Computed properties of TiVP (Pmmn)

The starting structure is a calculated one from the Open Quantum Materials Database.

Structure relaxed by PBEsol in our DFT code.

Computing times, on virtual CPUs of a shared AMD EPYC server
Method | k-points | One run
PBEsol (our DFT code) | 11×11×6 | 35 s on 1 CPU
MS-B86bl (VASP) | 11×11×6 | not given
r2SCAN (VASP) | 11×11×6 | not given
HSE06 (our DFT code) | 9×9×5 | 45 s on 4 CPUs
HSE03 (our DFT code) | 9×9×5 | 51 s on 4 CPUs
One run is the wall time to compute the 6-atom cell from scratch, at fixed geometry with those k-points, plus any analysis of its bands, orbitals and charges, which differs between methods.

The formation energy's elemental references include orthorhombic P. The plasma energy is the unscreened one, from the bands' slopes on the Fermi surface, which was sampled on a fine grid of its own, and not on the k-mesh. It is not the plasmon's energy, which is shifted by transitions between bands. Among metals that have been measured, Drude fits to optical data mostly come within 10% of such values for simple and noble metals. They are up to about 40% lower for transition metals and their compounds, and lower still for strongly correlated ones. The mean over directions is a root mean square. The resistivity is only the part that phonons cause in a perfect, ordered crystal, by the Boltzmann equation with harmonic phonons and no thermal expansion. In tests, half of 74 compounds measured 1.1 to 2 times r2SCAN's value, or 1.2 to 2.1 times PBEsol's, in part from their defects. A quarter measured more, carbides often several times as much, and a few about a third less than was computed. The mean over directions is the inverse of the mean conductivity, and is near a polycrystal's value.

The crystal is orthorhombic (Pmmn). Its primitive cell in JSON:
{"lattice_angstrom": [[3.335, 0.0, 0.0], [0.0, 3.5812, 0.0], [0.0, 0.0, 6.6525]], "species": ["P", "P", "Ti", "Ti", "V", "V"], "fractional": [[0.0, 0.0, 0.7636], [0.5, 0.5, 0.2364], [0.0, 0.0, 0.1412], [0.5, 0.5, 0.8588], [0.0, 0.5, 0.5045], [0.5, 0.0, 0.4955]]}

Formation energy (eV/atom): PBEsol gives −1.127
Volume per atom (Å³): PBEsol gives 13.24
Resistivity from phonons at 300 K (mean over directions), in μΩ cm: PBEsol gives 37.2
Drude plasma energy (mean over directions), in eV: PBEsol gives 3.77

It has no band gap in PBEsol, and the states at the Fermi level are mainly Ti d and V d. It has none in HSE06 or HSE03 either.

At 0 K, PBEsol finds no imaginary vibration in a supercell of 192 atoms. The machine-learned potential MACE-MPA-0 relaxes the crystal into a higher symmetry, or very nearly so.